Relaxed structures: ZnAl2Te4

In ZnAl2Te4, every Al atom was replaced by Ga or In. Each began in the structure of ZnAl2Te4, and the atoms and the lattice relaxed within its symmetry.

ZnAl2Te4 (P-42m), relaxed in LAK (VASP):
{"group": "P-42m", "cell": {"a": 6.035, "c": 6.208}, "sites": [["Al", "2f", 0, 0.5, 0.5], ["Te", "4n", 0.2644, 0.2644, 0.2406], ["Zn", "1a", 0, 0, 0]]}

ZnGa2Te4 (P-42m), relaxed in r2SCAN (our DFT code):
{"group": "P-42m", "cell": {"a": 5.943, "c": 6.061}, "sites": [["Ga", "2f", 0, 0.5, 0.5], ["Te", "4n", 0.2663, 0.2663, 0.2347], ["Zn", "1a", 0, 0, 0]]}

ZnGa2Te4 (P-42m), relaxed in PBEsol (our DFT code):
{"group": "P-42m", "cell": {"a": 5.888, "c": 5.958}, "sites": [["Ga", "2f", 0, 0.5, 0.5], ["Te", "4n", 0.2703, 0.2703, 0.2283], ["Zn", "1a", 0, 0, 0]]}

ZnGa2Te4 (P-42m), relaxed in LDA (VASP):
{"group": "P-42m", "cell": {"a": 5.834, "c": 5.895}, "sites": [["Ga", "2f", 0, 0.5, 0.5], ["Te", "4n", 0.271, 0.271, 0.2269], ["Zn", "1a", 0, 0, 0]]}

ZnGa2Te4 (P-42m), relaxed in LAK (VASP):
{"group": "P-42m", "cell": {"a": 6.057, "c": 6.198}, "sites": [["Ga", "2f", 0, 0.5, 0.5], ["Te", "4n", 0.2651, 0.2651, 0.2367], ["Zn", "1a", 0, 0, 0]]}

ZnIn2Te4 (P-42m), relaxed in r2SCAN (our DFT code):
{"group": "P-42m", "cell": {"a": 6.236, "c": 6.18}, "sites": [["In", "2f", 0, 0.5, 0.5], ["Te", "4n", 0.2625, 0.2625, 0.2169], ["Zn", "1a", 0, 0, 0]]}

ZnIn2Te4 (P-42m), relaxed in PBEsol (our DFT code):
{"group": "P-42m", "cell": {"a": 6.155, "c": 6.081}, "sites": [["In", "2f", 0, 0.5, 0.5], ["Te", "4n", 0.2672, 0.2672, 0.2101], ["Zn", "1a", 0, 0, 0]]}

ZnIn2Te4 (P-42m), relaxed in LDA (VASP):
{"group": "P-42m", "cell": {"a": 6.092, "c": 6.024}, "sites": [["In", "2f", 0, 0.5, 0.5], ["Te", "4n", 0.2681, 0.2681, 0.2085], ["Zn", "1a", 0, 0, 0]]}

ZnIn2Te4 (P-42m), relaxed in LAK (VASP):
{"group": "P-42m", "cell": {"a": 6.351, "c": 6.303}, "sites": [["In", "2f", 0, 0.5, 0.5], ["Te", "4n", 0.2615, 0.2615, 0.2189], ["Zn", "1a", 0, 0, 0]]}

ZnGa2Te4 (P-42m), held on the lattice of ZnAl2Te4, relaxed in r2SCAN (our DFT code):
{"group": "P-42m", "cell": {"a": 5.945, "c": 6.099}, "sites": [["Ga", "2f", 0, 0.5, 0.5], ["Te", "4n", 0.266, 0.266, 0.2356], ["Zn", "1a", 0, 0, 0]]}

ZnGa2Te4 (P-42m), held on the lattice of ZnAl2Te4, relaxed in PBEsol (our DFT code):
{"group": "P-42m", "cell": {"a": 5.886, "c": 6.011}, "sites": [["Ga", "2f", 0, 0.5, 0.5], ["Te", "4n", 0.2699, 0.2699, 0.2296], ["Zn", "1a", 0, 0, 0]]}

ZnGa2Te4 (P-42m), held on the lattice of ZnAl2Te4, relaxed in LDA (VASP):
{"group": "P-42m", "cell": {"a": 5.847, "c": 5.953}, "sites": [["Ga", "2f", 0, 0.5, 0.5], ["Te", "4n", 0.2702, 0.2702, 0.2285], ["Zn", "1a", 0, 0, 0]]}

ZnGa2Te4 (P-42m), held on the lattice of ZnAl2Te4, relaxed in LAK (VASP):
{"group": "P-42m", "cell": {"a": 6.035, "c": 6.208}, "sites": [["Ga", "2f", 0, 0.5, 0.5], ["Te", "4n", 0.2655, 0.2655, 0.2366], ["Zn", "1a", 0, 0, 0]]}
